Relaxed structures: ZrTi2N3

In ZrTi2N3, one Ti atom in 10 was replaced by Hf or Bi. All runs used one cell of 30 atoms, in which the atoms and the lattice relaxed.

ZrTi2N3 (C2/m), relaxed in PBE (VASP):
{"group": "C2/m", "cell": {"a": 5.369, "b": 9.3, "c": 3.094, "beta": 125.15}, "sites": [["N", "2d", 0, 0.5, 0.5], ["N", "4h", 0, 0.1747, 0.5], ["Ti", "4g", 0, 0.3293, 0], ["Zr", "2a", 0, 0, 0]]}

Hf substituting for Ti in ZrTi2N3 (C2/m), 1 in 10, relaxed in PBE (VASP):
30
Lattice="4.6658 2.2059 -4.6715 4.6658 2.2059 4.6715 6.2191 -4.4079 0" pbc="T T T"
N 7.757 0.002 -4.656
Zr 4.678 2.185 -4.656
Ti 6.253 0.038 -3.096
N 9.334 -2.197 -3.047
Ti 9.33 0.002 -3.047
N 6.221 2.206 -3.028
Ti 7.812 -2.221 -1.601
N 4.662 0.025 -1.631
N 7.768 -0.002 -1.629
N 10.893 0.007 -1.629
Ti 4.656 2.191 -1.595
Ti 7.786 2.221 -1.595
N 6.239 -2.203 0.016
N 9.332 -2.197 0
Zr 3.098 0.022 0.016
Zr 6.231 0.023 0.013
Zr 9.33 0.002 -0.036
Zr 12.43 -0.018 0.013
N 6.221 2.206 -0.01
N 9.328 2.201 0
Ti 7.742 -2.239 1.575
N 4.661 -0.004 1.625
N 7.76 0 1.61
N 10.901 0.004 1.61
Ti 4.691 2.179 1.585
Ti 7.751 2.233 1.585
N 9.333 -2.226 3.041
N 6.221 2.206 3.047
Ti 6.183 0.019 3.071
Hf 9.33 0.002 3.105

Bi substituting for Ti in ZrTi2N3 (C2/m), 1 in 10, relaxed in PBE (VASP):
30
Lattice="4.7195 2.2219 -4.7132 4.7195 2.2219 4.7132 6.301 -4.4614 0" pbc="T T T"
N 7.706 -0.008 -4.597
N 9.462 -2.204 -3.092
Ti 6.324 0.117 -3.092
N 6.293 2.22 -3.065
Ti 9.444 -0.011 -3.014
N 4.682 0.144 -1.672
Ti 7.958 -2.253 -1.64
Ti 11.014 -2.183 -1.617
N 7.85 -0.036 -1.625
N 11.038 0.015 -1.625
Ti 7.874 2.161 -1.617
Zr 9.444 -0.011 -0.05
N 9.464 -2.225 -0.002
Zr 12.594 -0.051 -0.005
Zr 3.126 0.046 0.008
Zr 6.294 0.03 -0.005
N 6.293 2.22 -0.015
N 9.424 2.203 -0.002
Zr 9.461 4.394 0.008
N 6.462 -2.235 0.116
Ti 7.844 -2.36 1.622
N 4.707 -0.039 1.621
N 7.775 0.008 1.563
N 11.113 -0.029 1.563
Ti 4.777 2.132 1.588
Ti 7.81 2.308 1.588
N 9.486 -2.387 3.041
Ti 6.211 0.01 3.073
N 6.293 2.22 3.073
Bi 9.444 -0.011 3.16
